Relaxed structures from a DFT study of interstitial As in CeO2 (Fm-3m)

They can include metastable forms and reference structures, such as a clean host or a free molecule. Learned potentials proposed many of the starting structures, and made any amorphous part.

A periodic cell (AsCe20O40, charge -1), relaxed in r2SCAN:
61
Lattice="-2.7188 5.4377 8.1565 8.1565 5.4377 2.7188 -8.1565 5.4377 -2.7188" pbc="T T T"
O -4.162 4.11 -1.385
O -6.741 6.755 -1.297
O -4.047 6.814 -1.349
Ce -2.927 2.794 -0.071
Ce -5.479 5.473 0.006
Ce -0.019 5.5 0.017
Ce -2.731 8.156 0.008
As -0.177 2.533 0.21
O -4.148 4.099 1.342
O 4.024 6.814 1.342
O -1.43 4.167 1.412
O -6.8 6.822 1.436
O -4.087 6.821 1.355
O 1.331 6.814 1.35
O -1.366 6.853 1.352
O -4.067 9.526 1.363
O 1.341 9.466 1.35
O -1.369 9.555 1.357
O 1.44 4.152 1.46
Ce -2.721 5.448 2.709
Ce 2.723 5.447 2.722
Ce 0 8.162 2.732
Ce -2.728 10.868 2.712
Ce -5.407 8.159 2.753
Ce 0.053 2.793 2.935
O -4.072 6.799 4.05
O 6.911 6.925 3.96
O -4.05 9.514 4.043
O -1.351 4.098 4.13
O -1.348 6.815 4.055
O 1.374 6.827 4.08
O 4.107 6.815 4.078
O -9.488 9.423 4.061
O -6.776 9.505 4.102
O -1.371 9.525 4.074
O 1.322 9.531 4.093
O -4.062 12.226 4.058
O -1.36 12.228 4.058
O 1.398 4.112 4.162
Ce -2.723 8.137 5.388
Ce 2.714 8.17 5.439
Ce -5.431 10.876 5.435
Ce -2.735 13.56 5.407
Ce 0.022 5.469 5.467
Ce -0.013 10.844 5.462
O -4.138 6.726 6.713
O -1.279 6.702 6.746
O -4.165 9.573 6.723
O 1.403 6.818 6.806
O -1.356 9.496 6.807
O 1.364 9.511 6.798
O 4.082 9.497 6.779
O -4.064 12.247 6.795
O -1.362 12.201 6.78
O 1.357 12.225 6.81
Ce -0.003 13.564 8.132
Ce -2.663 16.106 8.091
Ce 0.077 8.154 8.186
Ce 2.732 10.87 8.15
O 1.401 9.521 9.522
O 4.105 9.454 9.493

A periodic cell (AsCe20O40, charge +1), relaxed in r2SCAN:
61
Lattice="-2.7188 5.4377 8.1565 8.1565 5.4377 2.7188 -8.1565 5.4377 -2.7188" pbc="T T T"
O -6.805 6.764 -1.409
O -4.08 6.788 -1.354
Ce -2.733 2.694 -0.021
Ce -5.439 5.416 -0.006
Ce -2.699 8.133 -0.016
O -4.071 4.035 1.33
O -1.345 4.017 1.312
O -6.719 6.733 1.293
O -3.988 6.728 1.346
O -1.319 6.777 1.336
O 1.362 4.048 1.41
O 4.072 4.072 1.38
O 1.36 6.754 1.411
O 4.043 6.766 1.416
O -4.085 9.467 1.362
O -1.374 9.497 1.351
O 1.348 9.474 1.373
Ce -0.03 2.609 2.533
Ce -2.662 5.376 2.7
Ce -5.194 8 2.72
Ce -0.024 8.205 2.7
As -7.936 8.652 2.707
Ce -2.722 10.867 2.72
Ce 2.729 5.414 2.762
O -1.342 4.105 4.029
O 6.781 6.753 4.02
O -1.393 6.917 4.043
O -6.892 9.431 3.971
O -1.387 12.225 4.009
O -4.007 6.74 4.088
O 1.37 6.832 4.073
O 4.075 6.763 4.096
O -4.109 9.495 4.084
O 1.351 9.507 4.09
O -9.543 9.565 4.1
O -1.376 9.558 4.091
O -4.098 12.21 4.086
O 1.28 3.989 4.185
Ce -0.093 5.841 5.449
Ce 2.74 8.179 5.43
Ce -5.455 10.889 5.44
Ce 0.019 10.885 5.438
Ce -2.786 13.562 5.422
Ce -2.761 8.233 5.468
O -6.813 9.482 6.744
O -4.113 6.804 6.774
O 1.357 6.838 6.832
O -1.422 6.927 6.814
O -4.107 9.535 6.787
O 1.36 9.508 6.8
O 4.09 9.478 6.782
O -1.359 9.564 6.82
O -4.1 12.222 6.773
O -1.395 12.237 6.853
O 1.424 12.174 6.868
Ce 0.018 8.205 8.191
Ce -2.719 10.877 8.15
Ce 2.718 10.856 8.155
Ce -0.054 13.501 8.319
O 4.067 9.483 9.495
Ce 5.424 10.842 10.832

A periodic cell (AsCe20O40, charge +3), relaxed in r2SCAN:
61
Lattice="-2.7188 5.4377 8.1565 8.1565 5.4377 2.7188 -8.1565 5.4377 -2.7188" pbc="T T T"
O -6.923 6.798 -1.466
O -4.117 4.1 -1.326
O -4.127 6.811 -1.317
As 0.024 2.154 0.024
Ce -2.857 2.82 0.013
Ce -5.46 5.432 0.039
Ce 0.022 5.402 0.023
Ce -2.745 8.064 0.045
Ce 0.018 10.313 0.021
O -6.786 6.822 1.334
O -4.123 4.102 1.366
O -1.41 4.086 1.45
O -1.327 6.746 1.404
O 1.405 6.749 1.368
O -4.079 6.776 1.401
O -1.375 9.399 1.392
O 1.391 9.401 1.417
O -4.069 9.508 1.359
O 1.447 4.087 1.453
Ce 2.753 5.428 2.739
Ce -5.419 8.156 2.74
Ce -2.713 10.869 2.695
Ce -2.698 5.428 2.755
Ce 0.045 8.06 2.791
Ce 0.015 2.819 2.901
O 6.948 6.801 3.951
O -4.043 9.537 4.033
O -1.35 9.537 4.041
O -1.359 12.247 4.031
O -4.045 6.823 4.142
O 1.402 6.773 4.123
O 4.145 6.822 4.089
O -9.457 9.4 4.09
O -6.765 9.509 4.119
O 1.358 9.506 4.109
O -4.077 12.209 4.076
O -1.326 4.1 4.159
O 1.367 4.1 4.165
O -1.317 6.809 4.171
Ce -2.69 8.255 5.3
Ce 0.024 10.866 5.443
Ce -2.721 13.503 5.408
Ce 0.041 5.432 5.502
Ce 2.741 8.159 5.457
Ce -5.434 10.863 5.459
O -4.123 9.526 6.746
O 1.338 6.824 6.83
O -1.266 9.527 6.751
O 1.448 9.539 6.832
O 4.122 9.506 6.806
O -4.08 12.184 6.829
O -1.349 12.186 6.794
O 1.404 12.211 6.798
O -3.905 6.801 6.948
O -1.466 6.8 6.969
Ce 0.181 8.26 8.184
Ce 2.786 10.868 8.16
Ce 0.076 13.501 8.154
O 4.089 9.399 9.499
O 1.44 9.537 9.527
O 1.452 12.245 9.517

A periodic cell (AsCe20O40, charge +5), relaxed in r2SCAN:
61
Lattice="-2.7188 5.4377 8.1565 8.1565 5.4377 2.7188 -8.1565 5.4377 -2.7188" pbc="T T T"
O -6.788 6.722 -1.407
O -4.041 6.795 -1.343
Ce -2.7 2.663 0.038
Ce -5.431 5.423 -0.019
Ce -2.722 8.125 0.009
Ce -0.076 5.321 0.119
O -4.061 4.059 1.335
O 1.364 6.716 1.255
O -1.384 9.487 1.314
O 1.352 9.456 1.288
O 4.087 4.088 1.385
O -6.786 6.737 1.354
O -4.044 6.726 1.374
O -1.372 6.744 1.351
O -4.175 9.44 1.367
O -1.361 3.999 1.452
O 1.363 4.006 1.512
O 4.079 6.74 1.464
O -7.077 9.321 1.654
Ce -0.022 2.51 2.604
Ce -0.034 8.196 2.607
Ce -2.719 5.416 2.698
Ce -2.745 10.81 2.708
Ce 2.751 5.388 2.754
Ce -5.306 7.986 2.76
As -8.316 8.878 2.873
O -9.399 9.833 3.919
O -1.434 12.093 3.928
O 6.806 6.713 3.991
O -1.381 6.83 4.025
O 1.395 6.829 3.989
O -6.993 9.312 4.036
O 1.372 9.483 4.005
O 4.087 6.748 4.099
O -3.99 6.758 4.075
O -1.364 9.445 4.078
O -4.18 9.488 4.129
O -4.172 12.182 4.072
O -1.3 3.844 4.247
Ce -3.006 13.487 5.342
Ce 2.772 8.193 5.369
Ce 0.071 10.768 5.362
Ce -0.027 6.115 5.456
Ce -2.804 8.257 5.454
Ce -5.463 10.854 5.489
O -0.82 12.854 6.255
O 4.102 9.486 6.739
O -4.074 6.765 6.77
O -1.383 7.12 6.815
O -6.782 9.485 6.794
O 1.366 9.45 6.751
O -3.998 12.151 6.792
O 1.367 6.826 6.854
O -4.114 9.487 6.866
O -1.363 9.846 6.862
O 1.507 12.126 6.874
Ce -2.741 5.44 8.104
Ce 2.745 10.848 8.146
Ce 0.03 8.258 8.245
Ce 0.085 13.492 8.437
O 4.094 9.441 9.485

A periodic cell (AsCe20O40, atomic moments summing to 0.9 μB), relaxed in r2SCAN:
61
Lattice="-2.7188 5.4377 8.1565 8.1565 5.4377 2.7188 -8.1565 5.4377 -2.7188" pbc="T T T"
O -6.804 6.77 -1.418
O -4.076 6.802 -1.358
Ce -2.745 2.704 -0.026
Ce -5.438 5.413 -0.009
Ce -2.687 8.145 -0.033
O -4.083 4.038 1.339
O -1.355 4.043 1.285
O -6.71 6.705 1.273
O -3.978 6.73 1.33
O -1.323 6.786 1.333
O 1.358 4.059 1.39
O 4.071 4.068 1.375
O 1.34 6.761 1.416
O 4.042 6.768 1.418
O -4.067 9.467 1.358
O -1.373 9.498 1.359
O 1.33 9.487 1.402
Ce -0.045 2.642 2.525
Ce -2.673 5.376 2.69
Ce -5.157 8.003 2.718
Ce -0.028 8.184 2.723
As -7.802 8.525 2.715
Ce -2.722 10.882 2.724
Ce 2.727 5.418 2.754
O -1.413 4.151 3.989
O 6.764 6.76 4.025
O -6.887 9.43 3.976
O -1.372 12.24 4.023
O -3.994 6.74 4.09
O 1.344 6.799 4.093
O 4.064 6.767 4.107
O -1.393 6.909 4.052
O -4.09 9.498 4.086
O 1.349 9.487 4.102
O -9.603 9.611 4.138
O -1.367 9.56 4.095
O -4.087 12.222 4.085
O 1.282 3.989 4.179
Ce -0.134 5.749 5.442
Ce 2.728 8.157 5.436
Ce -5.437 10.904 5.447
Ce 0.027 10.86 5.441
Ce -2.741 13.61 5.419
Ce -2.74 8.222 5.471
O -6.81 9.502 6.747
O -4.111 6.816 6.77
O 1.337 6.8 6.82
O -1.417 6.919 6.805
O -4.09 9.543 6.775
O 1.35 9.484 6.799
O 4.065 9.482 6.781
O -1.359 9.568 6.815
O -4.08 12.242 6.777
O -1.382 12.248 6.84
O 1.437 12.144 6.881
Ce -2.719 10.89 8.144
Ce 0.014 8.194 8.184
Ce 2.714 10.85 8.16
Ce -0.068 13.522 8.335
O 4.053 9.501 9.499
Ce 5.407 10.857 10.844

A periodic cell (AsCe20O40, charge +4, atomic moments summing to 0.8 μB), relaxed in r2SCAN:
61
Lattice="-2.7188 5.4377 8.1565 8.1565 5.4377 2.7188 -8.1565 5.4377 -2.7188" pbc="T T T"
O -6.931 6.842 -1.473
O -4.106 4.104 -1.329
O -4.132 6.807 -1.307
As 0.022 2.086 0.021
Ce -2.87 2.821 0.014
Ce 0.022 5.44 0.021
Ce -2.758 8.06 0.048
Ce 0.021 10.275 0.021
Ce -5.447 5.426 0.057
O -6.785 6.815 1.336
O -4.111 4.105 1.374
O -1.372 4.066 1.411
O 1.412 4.068 1.415
O -1.333 6.749 1.415
O -4.077 6.77 1.407
O 1.415 6.751 1.376
O -1.38 9.405 1.399
O 1.398 9.406 1.423
O -4.072 9.505 1.362
Ce 2.764 5.434 2.737
Ce -5.414 8.152 2.741
Ce -2.732 10.864 2.709
Ce -2.695 5.433 2.764
Ce 0.048 8.059 2.802
Ce 0.015 2.822 2.911
O 6.954 6.839 3.942
O -4.05 9.543 4.045
O -1.369 12.245 4.024
O -1.329 4.104 4.149
O -4.046 6.814 4.143
O 1.408 6.77 4.12
O 4.145 6.815 4.09
O -9.452 9.405 4.082
O -6.761 9.506 4.117
O -1.346 9.542 4.05
O 1.363 9.505 4.115
O -4.083 12.207 4.079
O 1.375 4.105 4.156
O -1.306 6.807 4.176
Ce -2.69 8.259 5.286
Ce 0.019 10.87 5.436
Ce -2.723 13.497 5.398
Ce 0.057 5.428 5.491
Ce 2.741 8.153 5.459
Ce -5.438 10.87 5.462
O 1.338 6.816 6.829
O -4.086 9.504 6.784
O -1.304 9.504 6.789
O 1.437 9.543 6.825
O 4.119 9.504 6.804
O -4.091 12.187 6.823
O -1.342 12.187 6.784
O 1.401 12.209 6.791
O -3.9 6.84 6.953
O -1.474 6.84 6.975
Ce 2.773 10.865 8.142
Ce 0.193 8.26 8.184
Ce 0.083 13.497 8.152
O 4.082 9.405 9.495
O 1.431 9.541 9.528
O 1.457 12.244 9.505

A periodic cell (AsCe20O40, charge +3), relaxed in r2SCAN:
61
Lattice="-2.7188 5.4377 8.1565 8.1565 5.4377 2.7188 -8.1565 5.4377 -2.7188" pbc="T T T"
Ce -8.143 5.46 -2.664
O -6.782 6.844 -1.301
Ce -5.351 5.46 -0.171
Ce -2.72 2.769 0.008
Ce -2.737 8.173 0.005
Ce -0.096 5.469 0.068
O -4.036 4.056 1.307
O -4.068 6.878 1.296
O -4.081 9.578 1.323
O -1.373 4.111 1.401
O 1.329 4.104 1.363
O -1.384 6.826 1.4
O 1.328 6.829 1.361
O -1.346 9.525 1.387
O 1.379 9.525 1.398
O -6.815 6.659 1.528
Ce -0.046 2.782 2.719
Ce -2.76 5.469 2.737
Ce 2.682 5.46 2.669
Ce -0.026 8.153 2.722
Ce -5.388 8.347 2.72
Ce -2.725 10.896 2.651
O 4.084 6.789 4.049
O -1.386 4.133 4.096
O 1.35 4.063 4.059
O -1.362 6.822 4.097
O 1.365 6.821 4.061
O 6.813 6.834 4.099
O -4.063 6.867 4.15
O -6.797 9.549 4.058
O -1.421 9.525 4.07
O -9.519 9.554 4.108
O -4.083 9.564 4.06
O -4.09 12.228 4.056
O -1.452 12.315 4.063
O 1.426 9.641 4.19
Ce -0.034 5.468 5.446
Ce 2.785 7.995 5.421
Ce -5.421 10.91 5.428
As 2.179 10.875 5.411
Ce -2.772 8.131 5.455
Ce -0.528 10.938 5.463
Ce -2.794 13.696 5.462
O 1.329 9.722 6.633
O -6.803 9.544 6.737
O 1.36 12.206 6.724
O -6.811 12.262 6.735
O -1.37 6.819 6.836
O 1.354 6.882 6.778
O -1.463 9.524 6.838
O -4.119 9.551 6.807
O -4.133 12.279 6.813
O -1.475 12.303 6.842
O -4.082 6.82 6.856
O 4.058 9.496 6.869
Ce -0.05 8.174 8.159
Ce -0.021 13.626 8.153
Ce 2.752 10.929 8.319
O 1.331 9.536 9.448
O 1.343 12.271 9.489
O 4.063 9.577 9.58

A periodic cell (AsCe39O78, charge +3), relaxed in r2SCAN:
118
Lattice="-8.1565 5.4377 8.1565 -8.1565 -8.1565 5.4377 8.1565 5.4377 8.1565" pbc="T T T"
O -1.386 -1.462 1.395
Ce -2.742 -0.02 2.743
O -1.368 1.375 4.024
O 1.37 1.376 4.024
O -4.023 -4.06 4.085
O -1.357 -1.353 4.091
O -4.061 -1.348 4.067
O -4.078 1.343 4.077
Ce -5.262 -5.347 5.437
Ce -5.443 -0.027 5.434
Ce 0 0.001 5.437
Ce -2.73 2.713 5.442
Ce 2.734 2.714 5.443
Ce -2.682 -2.698 5.452
O -6.928 -6.782 6.662
O -1.359 1.356 6.749
O 1.362 1.356 6.749
O -4.023 -4.066 6.799
O -6.8 -1.38 6.789
O -4.071 -1.359 6.794
O -1.348 -1.363 6.817
O -6.789 1.314 6.793
O -4.068 1.345 6.8
O -6.77 3.975 6.781
O -4.077 4.073 6.795
O -1.365 4.082 6.81
O 1.369 4.082 6.809
O 4.082 4.074 6.795
O -6.733 -4.056 6.853
Ce -2.718 -0.019 8.137
Ce 0.001 2.744 8.11
Ce -5.432 -2.707 8.162
Ce -8.156 -0.026 8.152
Ce -5.375 2.632 8.16
Ce -8.156 4.906 8.166
Ce -2.717 5.425 8.162
Ce 2.72 5.425 8.16
Ce -8.156 -5.348 8.323
O -1.351 1.37 9.449
O 1.354 1.37 9.448
O -4.063 -4.084 9.529
O -9.517 -1.37 9.522
O -6.793 -1.37 9.521
O -4.069 -1.384 9.52
O -9.522 1.318 9.526
O -6.788 1.318 9.527
O -4.062 1.333 9.514
O -4.078 4.078 9.518
O -1.36 4.079 9.51
O 1.363 4.079 9.51
O 4.079 4.077 9.517
O -9.513 -4.067 9.565
O -6.798 -4.068 9.566
O -1.363 -1.353 9.557
O -6.768 3.977 9.551
Ce 0.002 0.089 10.696
Ce -8.155 -2.692 10.912
Ce -2.737 -2.747 10.858
Ce -10.859 -0.019 10.864
Ce -5.451 -0.019 10.864
Ce -8.155 2.631 10.945
Ce -2.717 2.735 10.869
Ce 2.719 2.735 10.87
Ce -5.413 5.418 10.9
Ce 0.002 5.409 10.861
O -9.528 -1.363 12.246
O -6.782 -1.362 12.247
O -12.275 -1.349 12.229
O -4.034 -1.349 12.228
O -4.13 1.378 12.242
O -1.418 1.385 12.164
O 1.421 1.385 12.165
O -6.798 4.085 12.249
O -4.093 4.089 12.222
O -1.355 4.068 12.237
O 1.357 4.068 12.236
O -4.077 6.781 12.234
O -1.355 6.777 12.226
O 1.357 6.778 12.227
O -9.5 1.348 12.257
O -6.81 1.348 12.256
O -1.228 -1.344 12.36
O 1.231 -1.343 12.361
Ce 0.002 8.064 13.539
As 0.001 -0.539 13.587
Ce -8.155 -0.014 13.624
Ce -2.892 0.09 13.593
Ce -5.471 2.739 13.609
Ce 0.002 2.709 13.592
Ce -2.712 5.41 13.592
O -1.229 -1.344 14.817
O -1.354 4.056 14.944
O -1.383 9.412 14.935
O -9.529 -1.369 14.959
O -6.781 -1.369 14.958
O -12.275 -1.347 14.962
O -4.037 -1.345 14.963
O -9.498 1.355 14.974
O -6.812 1.355 14.975
O -4.13 1.37 14.955
O -1.42 1.382 15.01
O -6.806 4.076 14.973
O -4.083 4.078 14.951
O -4.086 6.783 14.956
O -1.365 6.752 14.951
Ce -10.86 -0.011 16.328
Ce -5.452 -0.009 16.329
Ce -8.154 2.695 16.323
Ce -2.722 2.731 16.319
Ce -5.435 5.419 16.293
Ce -2.779 8.07 16.316
O -9.518 1.35 17.683
O -6.793 1.35 17.685
O -4.092 1.354 17.687
O -6.789 4.084 17.716
O -4.085 4.053 17.676
O -4.092 6.771 17.672
Ce -5.416 2.69 19.016

A periodic cell (AsCe39O78, charge +5), relaxed in r2SCAN:
118
Lattice="-8.1565 5.4377 8.1565 -8.1565 -8.1565 5.4377 8.1565 5.4377 8.1565" pbc="T T T"
O -1.334 -1.325 1.335
Ce -2.706 -0.017 2.7
O -4.043 -1.375 4.048
O -4.081 -4.062 4.081
O -1.338 -1.364 4.06
O -4.072 1.308 4.078
O -1.336 1.339 4.084
O 1.349 1.379 4.062
Ce -2.712 -2.712 5.43
Ce -5.352 -0.085 5.355
Ce 0.041 -0.015 5.417
Ce 2.71 2.749 5.407
Ce -5.464 -5.303 5.517
Ce -2.568 2.58 5.488
As -5.615 3.448 5.618
O -6.258 1.973 6.263
O -6.7 4.367 6.697
O -6.825 -6.739 6.795
O -4.103 -4.052 6.812
O -6.807 -3.957 6.82
O -4.082 -1.392 6.771
O -1.347 -1.373 6.797
O -6.812 -1.108 6.81
O -1.253 1.332 6.807
O 1.419 1.375 6.773
O -4.279 3.903 6.762
O -1.442 4.067 6.832
O 1.32 4.08 6.788
O 4.071 4.086 6.784
O -3.92 1.281 6.892
Ce 2.712 5.403 8.121
Ce -8.173 -5.407 8.164
Ce -5.449 -2.662 8.188
Ce -2.706 -0.018 8.168
Ce 0.015 2.733 8.176
Ce -8.236 -0.084 8.251
Ce -5.342 2.682 8.482
O -6.802 1.337 9.421
O -9.638 -4.098 9.522
O -6.854 -4.065 9.52
O -4.106 -4.042 9.507
O -9.536 -1.363 9.536
O -6.841 -1.374 9.54
O -4.112 -1.335 9.524
O -1.381 -1.343 9.515
O -9.516 1.377 9.533
O -1.383 1.408 9.537
O 1.349 1.376 9.504
O -6.779 4.093 9.511
O -4.037 4.108 9.534
O -1.353 4.113 9.535
O 1.369 4.073 9.508
O 4.101 4.073 9.494
O -4.076 1.37 9.658
Ce -8.184 -2.732 10.899
Ce -2.754 -2.679 10.879
Ce -5.455 -0.034 10.938
Ce -10.82 0.092 10.893
Ce -0.099 0.121 10.88
Ce 2.713 2.718 10.857
Ce -8.159 2.755 10.887
Ce 0.003 5.42 10.852
Ce -5.454 5.496 10.896
Ce -2.697 2.752 10.951
O 1.279 6.729 12.08
O -9.527 -1.351 12.248
O -6.817 -1.364 12.213
O -4.092 -1.352 12.229
O -1.382 -1.339 12.25
O -9.506 1.378 12.225
O -6.803 1.369 12.224
O 1.332 1.444 12.249
O -6.783 4.085 12.228
O -4.082 4.091 12.243
O 1.396 4.072 12.24
O -4.124 6.815 12.226
O -1.472 6.802 12.215
O -12.218 -1.277 12.273
O 1.307 -1.136 12.264
O -4.089 1.366 12.342
O -1.379 1.398 12.26
O -1.351 4.1 12.275
Ce -0.319 8.117 13.495
Ce -10.833 -2.666 13.648
Ce -0.035 -2.639 13.615
Ce -8.175 0.007 13.579
Ce -2.728 0.012 13.617
Ce -5.448 2.718 13.609
Ce 0.009 2.774 13.598
Ce -2.764 5.413 13.587
O -6.816 -1.382 14.86
O -4.092 -1.387 14.926
O -9.544 -1.342 14.938
O -9.534 1.378 14.934
O -6.802 4.074 14.942
O -4.088 4.073 14.938
O -4.017 6.814 14.934
O -1.365 9.514 14.929
O -12.255 -1.328 14.95
O -1.366 -1.341 14.955
O -6.83 1.344 15.014
O -1.367 1.384 14.963
O -1.395 4.057 15.003
O -1.235 6.764 14.957
O -4.085 1.337 15.093
Ce -5.487 -0.139 16.166
Ce -5.431 5.53 16.219
Ce -10.941 0.023 16.272
Ce -2.701 2.729 16.272
Ce -8.214 2.759 16.253
Ce -2.729 8.186 16.328
O -9.539 1.381 17.623
O -4.054 4.144 17.631
O -6.852 4.16 17.626
O -4.075 6.816 17.657
O -6.758 1.193 17.871
O -4.38 1.151 17.979
Ce -5.476 3.399 19.042

A periodic cell (AsCe39O78, charge +4, atomic moments summing to 0.8 μB), relaxed in r2SCAN:
118
Lattice="-8.1565 5.4377 8.1565 -8.1565 -8.1565 5.4377 8.1565 5.4377 8.1565" pbc="T T T"
O -1.393 -1.451 1.401
Ce -2.76 -0.027 2.759
O -1.373 1.375 4.019
O 1.373 1.376 4.018
O -4.03 -4.053 4.08
O -1.36 -1.353 4.095
O -4.065 -1.348 4.067
O -4.081 1.341 4.081
Ce -5.245 -5.34 5.435
Ce -5.444 -0.024 5.437
Ce -0.001 0.001 5.439
Ce -2.729 2.712 5.444
Ce 2.731 2.713 5.445
Ce -2.68 -2.696 5.456
O -6.944 -6.742 6.646
O -1.36 1.356 6.749
O 1.36 1.357 6.749
O -6.767 -4.081 6.816
O -4.031 -4.061 6.803
O -6.799 -1.381 6.792
O -4.075 -1.36 6.794
O -1.349 -1.362 6.82
O -6.788 1.32 6.794
O -4.067 1.343 6.802
O -6.766 3.984 6.778
O -4.075 4.07 6.794
O -1.365 4.084 6.805
O 1.367 4.084 6.803
O 4.078 4.071 6.793
Ce -2.719 -0.02 8.135
Ce 0 2.75 8.105
Ce -5.436 -2.702 8.16
Ce -8.157 -0.017 8.157
Ce -5.364 2.628 8.162
Ce -8.157 4.844 8.167
Ce -2.717 5.424 8.16
Ce 2.717 5.423 8.158
Ce -8.157 -5.338 8.339
O -4.067 -4.084 9.526
O -9.518 -1.364 9.52
O -6.793 -1.364 9.519
O -4.078 -1.391 9.512
O -9.524 1.327 9.529
O -6.788 1.327 9.529
O -4.059 1.33 9.516
O -1.355 1.376 9.454
O 1.357 1.376 9.453
O -4.072 4.07 9.524
O -1.362 4.078 9.508
O 1.362 4.078 9.508
O 4.071 4.07 9.523
O -9.517 -4.058 9.555
O -6.795 -4.058 9.556
O -1.369 -1.356 9.563
O -6.764 3.987 9.557
Ce 0.001 0.097 10.676
Ce -2.755 -2.756 10.84
Ce -8.156 -2.684 10.913
Ce -10.858 -0.018 10.862
Ce -5.454 -0.018 10.862
Ce -2.716 2.736 10.867
Ce 2.715 2.736 10.868
Ce -5.398 5.41 10.917
Ce 0 5.41 10.855
Ce -8.156 2.628 10.959
O -12.281 -1.35 12.223
O -9.53 -1.361 12.245
O -6.782 -1.361 12.245
O -4.031 -1.351 12.221
O -4.125 1.385 12.238
O -1.387 1.357 12.194
O 1.389 1.357 12.195
O -4.091 4.09 12.223
O -1.36 4.062 12.232
O 1.36 4.062 12.231
O -4.075 6.778 12.238
O -1.356 6.773 12.225
O 1.355 6.774 12.225
O -9.504 1.348 12.259
O -6.809 1.348 12.259
O -6.796 4.085 12.254
O -1.215 -1.304 12.373
O 1.215 -1.303 12.374
Ce 0 8.059 13.529
As 0 -0.613 13.585
Ce -8.156 -0.015 13.626
Ce -2.911 0.098 13.591
Ce -5.475 2.742 13.614
Ce 0.001 2.733 13.59
Ce -2.713 5.413 13.595
O -1.215 -1.305 14.8
O -1.357 4.055 14.948
O -1.389 9.421 14.932
O -12.281 -1.35 14.964
O -9.532 -1.37 14.957
O -6.78 -1.37 14.956
O -4.033 -1.349 14.965
O -9.501 1.354 14.975
O -6.81 1.355 14.977
O -4.124 1.376 14.959
O -1.387 1.356 14.973
O -6.807 4.076 14.977
O -4.081 4.078 14.951
O -4.089 6.781 14.958
O -1.368 6.758 14.951
Ce -10.859 -0.014 16.326
Ce -5.455 -0.012 16.328
Ce -8.154 2.692 16.323
Ce -2.72 2.736 16.317
Ce -5.436 5.417 16.291
Ce -2.792 8.066 16.317
O -9.522 1.345 17.682
O -6.791 1.346 17.683
O -4.089 1.354 17.684
O -4.077 4.046 17.668
O -6.785 4.081 17.722
O -4.097 6.768 17.673
Ce -5.399 2.681 18.999

A periodic cell (AsCe20O40, charge +5), relaxed in r2SCAN:
61
Lattice="-2.7188 5.4377 8.1565 8.1565 5.4377 2.7188 -8.1565 5.4377 -2.7188" pbc="T T T"
O -6.69 6.814 -1.368
O -4.109 6.837 -1.37
O -4.116 4.141 -1.313
Ce -2.779 2.826 0.052
Ce -5.488 5.376 0.078
Ce -2.786 7.648 0.077
O -1.669 9.79 1.042
O 1.489 4.071 1.28
O -6.841 6.795 1.287
O -4.097 4.01 1.411
O -1.347 4.148 1.358
O -4.121 6.637 1.435
O -1.356 6.824 1.425
O 1.304 6.775 1.392
O -4.17 9.438 1.356
O 1.278 9.496 1.432
O 4.369 4.326 1.572
As 5.804 4.924 2.294
Ce -5.464 8.252 2.633
Ce -0.014 2.728 2.709
Ce 2.596 5.493 2.744
Ce -2.673 5.377 2.794
Ce 0.042 8.082 2.786
Ce -2.806 10.974 2.79
O -1.373 9.522 3.894
O 1.289 4.128 4.044
O 4.13 6.72 3.98
O -1.401 4.048 4.12
O -1.333 6.788 4.107
O 1.37 6.816 4.11
O -4.066 6.889 4.119
O -6.789 9.53 4.067
O 1.342 9.493 4.133
O -9.482 9.551 4.119
O -4.083 9.6 4.072
O -1.421 12.235 4.112
O -4.13 12.294 4.084
O 6.886 6.894 4.154
Ce -2.669 8.262 5.325
Ce -0.009 5.419 5.441
Ce -5.487 10.823 5.412
Ce -0.063 10.907 5.354
Ce -2.7 13.55 5.437
Ce 2.7 8.149 5.46
Ce -10.507 10.958 5.523
O 1.306 12.293 6.627
O -1.366 9.544 6.684
O 1.298 6.81 6.801
O -1.437 6.871 6.795
O -4.084 9.278 6.773
O 1.313 9.534 6.821
O 4.039 9.573 6.784
O -4.104 12.027 6.827
O -1.388 12.246 6.806
O -4.42 6.379 7.107
Ce 2.615 11.022 7.725
Ce -0.019 8.161 8.072
Ce -2.671 10.817 8.133
Ce -0.005 13.578 8.163
O 1.269 12.307 9.377
O 4.092 9.333 9.509

A periodic cell (AsCe20O40, charge +4, atomic moments summing to 0.8 μB), relaxed in r2SCAN:
61
Lattice="-2.7188 5.4377 8.1565 8.1565 5.4377 2.7188 -8.1565 5.4377 -2.7188" pbc="T T T"
O -6.786 6.771 -1.388
O -4.076 6.806 -1.322
Ce -2.696 2.721 0.022
Ce -5.421 5.445 0.003
Ce 0.027 5.444 0.04
Ce -2.698 8.159 0.021
O 1.349 9.506 1.307
O -4.036 4.105 1.353
O -1.325 4.06 1.422
O 4.127 4.106 1.402
O -6.742 6.814 1.352
O -3.999 6.77 1.391
O -1.319 6.807 1.363
O 1.391 6.77 1.431
O 4.091 6.77 1.438
O -4.097 9.497 1.394
O -1.365 9.543 1.36
O 1.413 4.069 1.454
Ce 0.029 2.616 2.564
Ce -2.662 5.446 2.705
Ce -5.24 8.053 2.748
Ce -0.006 8.253 2.677
As -8.135 8.789 2.74
Ce -2.716 10.882 2.746
Ce 2.776 5.446 2.776
O -9.359 9.474 3.943
O 6.828 6.77 4.041
O -6.931 9.472 3.965
O -4.006 6.771 4.089
O 4.117 6.806 4.119
O -1.353 6.906 4.059
O 1.421 6.907 4.084
O -4.13 9.506 4.132
O -1.37 9.563 4.109
O 1.373 9.563 4.067
O -4.107 12.208 4.11
O -1.366 12.25 4.066
O -1.182 4.035 4.233
O 1.246 4.036 4.256
Ce 2.804 8.253 5.432
Ce 0.022 6.043 5.459
Ce -2.76 8.253 5.487
Ce -5.451 10.884 5.494
Ce 0.022 10.877 5.459
Ce -2.873 13.491 5.45
O -4.073 6.807 6.799
O -1.378 6.906 6.834
O -6.788 9.498 6.778
O -4.077 9.543 6.845
O 4.174 9.507 6.787
O 1.414 9.562 6.809
O -4.114 12.207 6.809
O -1.371 12.251 6.846
O 1.397 6.906 6.859
O -1.329 9.563 6.851
O 1.41 12.25 6.853
Ce -2.733 5.446 8.142
Ce 0.049 8.253 8.241
Ce 2.759 10.881 8.172
Ce 0.014 13.491 8.353
O 4.141 9.497 9.524
